MnPtSe2 (Pmma)

This crystal was modelled from MnPtTe2 (Pmma; itself made from MnTe by substitution) by replacing Te by Se.

Structure relaxed by PBEsol in a DFT program. Also run on that structure: the hybrid HSE06 and r2SCAN. Relaxed separately: the machine-learned potential PET-OMat-S.

Computing times, on virtual CPUs of a shared Intel Xeon (Granite Rapids) server
Method | k-points | One run
PBEsol | 7×9×5 | 83 s on 4 CPUs
r2SCAN | 7×9×5 | 3.3 min on 2 CPUs
HSE06 | 4×5×3 | 96 s on 8 CPUs
PET-OMat-S | n/a | under 1 s on 1 CPU
One run is the wall time to compute the 8-atom cell from scratch, at fixed geometry with those k-points, plus any analysis of its bands, orbitals and charges, which differs between methods.

A machine-learned potential finds that this structure, once disturbed, distorts and gains at least 12 meV per atom. The density of states is a broadened average over interpolated bands, and can be 20% or more from the value at the Fermi level itself. The formation energy's elemental references include antiferromagnetic fcc Mn. Bulk MnPtSe2 (MnPtSe2) was computed with parallel spins. At its relaxed geometry under PBEsol, the lower of two antiparallel starts ends within 15 meV per magnetic atom, so the true order is left open.

Formation energy (eV/atom): PBEsol gives −0.130, PET-OMat-S gives −0.186
Spin moment per atom (μB): PBEsol gives 0.80, HSE06 gives 1.05, r2SCAN gives 0.92
Volume per atom (Å³): PBEsol gives 17.61, PET-OMat-S gives 19.44
Bulk modulus (GPa): PET-OMat-S gives 42
Density of states within 0.4 eV of E_F (states/eV per atom): PBEsol gives 0.63, r2SCAN gives 0.54

It has no band gap in PBEsol, and the states at the Fermi level are mainly Mn d, Se p and Pt d.

At 0 K, PET-OMat-S finds it unstable, with imaginary vibration at the zone centre (down to 55i cm⁻¹).

The crystal is orthorhombic (Pmma). Its primitive cell in extended XYZ format, in Å:
8
Lattice="5.5191 0 0 0 3.6378 0 0 0 7.0175" pbc="T T T"
Mn 0 1.819 3.509
Mn 2.76 1.819 3.509
Se 4.139 0 2.459
Se 1.38 1.819 1.219
Se 4.139 1.819 5.799
Se 1.38 0 4.559
Pt 0 0 0
Pt 2.76 0 0